Relaxed structures: BeMnN2

In BeMnN2, every Mn atom was replaced by V, Cr or Re. Each began in the structure of BeMnN2, and the atoms and the lattice relaxed within its symmetry.

BeVN2 (P63/mmc), held on the lattice of BeMnN2, relaxed in PBEsol (Quantum ESPRESSO):
{"group": "P6_3/mmc", "cell": {"a": 2.641, "c": 9.307}, "sites": [["Be", "2a", 0, 0, 0], ["N", "4f", "1/3", "2/3", 0.1178], ["V", "2d", "1/3", "2/3", 0.75]]}
